Y2Pt3PdSi2 (P3m1)

This crystal was built from Y2Pt3PdGa2 (P3m1) by replacing Ga by Si.

The geometry is from r2SCAN (our DFT code, 500 eV cutoff) under symmetry constraints. Single-point runs followed with the hybrid HSE06 (our DFT code). Values from PBEsol (our DFT code) follow a separate relaxation.

Computing times, on virtual CPUs of a shared AMD EPYC server
Method | k-points | One run
r2SCAN (our DFT code) | 10×10×4 | 88 s on 1 CPU
PBEsol (our DFT code) | 10×10×4 | 62 s on 1 CPU
TM (VASP) | 10×10×4 | not given
TPSS (VASP) | 10×10×4 | not given
HSE06 (our DFT code) | 8×8×3 | 1.7 min on 4 CPUs
PBEsol+DMFT (w2dynamics) | 10×10×4 | not given
One run is the wall time to compute the 8-atom cell from scratch, at fixed geometry with those k-points, plus any analysis of its bands, orbitals and charges, which differs between methods. DMFT's k-points and times are for primitive cells, which can have fewer atoms, and one run covers its bands and all the iterations of its loop.

The resistivity is only the part that phonons cause in a perfect, ordered crystal, by the Boltzmann equation with harmonic phonons and no thermal expansion. In tests, half of 74 compounds measured 1.1 to 2 times r2SCAN's value, or 1.2 to 2.1 times PBEsol's, in part from their defects. A quarter measured more, carbides often several times as much, and a few about a third less than was computed. Spin-orbit coupling is left out, and can matter with Pt: in tests with Ta, W, Re, Ir and Pt, leaving it out put the resistivity 4 to 36% low. The mean over directions is the inverse of the mean conductivity, and is near a polycrystal's value. HSE06 tends to make a metal's bands too wide and its moments too large, so a GGA is often nearer to measurement. The density of states is a broadened average over interpolated bands, and can be 20% or more from the value at the Fermi level itself.

Trigonal, P3m1 (No. 156), with a = 4.237 Å, c = 9.311 Å
Si 1c (2/3, 1/3, 0.251), 1c (2/3, 1/3, 0.760)
Y 1a (0, 0, 0.998), 1b (1/3, 2/3, 0.496)
Pd 1a (0, 0, 0.671)
Pt 1a (0, 0, 0.327), 1b (1/3, 2/3, 0.173), 1b (1/3, 2/3, 0.821)

At 0 K, r2SCAN finds no imaginary vibration in a supercell of 256 atoms.

Formation energy (eV/atom): r2SCAN gives −1.105, PBEsol gives −1.065
Volume per atom (Å³): r2SCAN gives 18.09, PBEsol gives 17.67
Resistivity from phonons at 300 K (mean over directions), in μΩ cm: r2SCAN gives 21.2, PBEsol gives 19.6
Bulk modulus (GPa): PBEsol gives 148
Density of states at E_F (states/eV per atom): r2SCAN gives 0.41, HSE06 gives 0.34, PBEsol gives 0.43

It has no band gap in r2SCAN. It has none in HSE06 either. Dynamical mean-field theory (PBEsol+DMFT in w2dynamics; U = 5.1 eV and J = 0.7 eV on Pd d) describes the paramagnet at 600 K. Such results depend on U and J. The paramagnet is a Fermi liquid. It has a mass enhancement of 1.0 and no large unscreened d moment.